Computed properties of Cr3WCu4Al4 (I4mm)

This crystal was modelled from CrCuAl (P4/nmm) by replacing 25% of the Cr by W in an ordered pattern.

r2SCAN: meta-GGA DFT, gave the structure
HSE06: hybrid DFT, relaxed for itself
PBEsol: plane-wave DFT, relaxed for itself

Computing times, on virtual CPUs of a shared AMD EPYC server
Method | k-points | One run
r2SCAN | 8×8×8 | 96 s on 1 CPU
PBEsol | 8×8×8 | 71 s on 1 CPU
HSE06 | 8×8×8 | 65 s on 16 CPUs
One run is the wall time to compute the 12-atom cell from scratch, at fixed geometry with those k-points, plus any analysis of its bands, orbitals and charges, which differs between methods.

The properties listed below are for a state with no moment on Cr. HSE06 tends to make a metal's bands too wide and its moments too large, so a GGA is often nearer to measurement. The density of states is a broadened average over interpolated bands, and can be 20% or more from the value at the Fermi level itself.

Formation energy (eV/atom): r2SCAN gives −0.086, HSE06 gives 0.099, PBEsol gives −0.134
Volume per atom (Å³): r2SCAN gives 12.78, HSE06 gives 12.88, PBEsol gives 12.66
Bulk modulus (GPa): PBEsol gives 174
Density of states within 0.4 eV of E_F (states/eV per atom): r2SCAN gives 0.41, HSE06 gives 0.26, PBEsol gives 0.47
Shear modulus (GPa): PBEsol gives 88
Debye temperature from elasticity (K): PBEsol gives 482

It has no band gap in r2SCAN. It has none in HSE06 either.

At 0 K, r2SCAN finds no imaginary vibration at the zone centre. Its r2SCAN energy of mixing from CrCuAl and WCuAl in the P4/nmm structure is +10 meV/atom.

data_Cr3WCu4Al4
_symmetry_space_group_name_H-M 'I4mm'
_symmetry_Int_Tables_number 107
_cell_length_a 4.247
_cell_length_b 4.247
_cell_length_c 17.01
_cell_angle_alpha 90
_cell_angle_beta 90
_cell_angle_gamma 90
loop_
_atom_site_label
_atom_site_fract_x
_atom_site_fract_y
_atom_site_fract_z
Al1 0 0 0.122
Al2 0 0 0.6216
Al3 0 0.5 0.3801
W1 0 0 0.7855
Cr1 0 0 0.2815
Cr2 0 0.5 0.2128
Cu1 0 0 0.959
Cu2 0 0 0.4604
Cu3 0 0.5 0.0421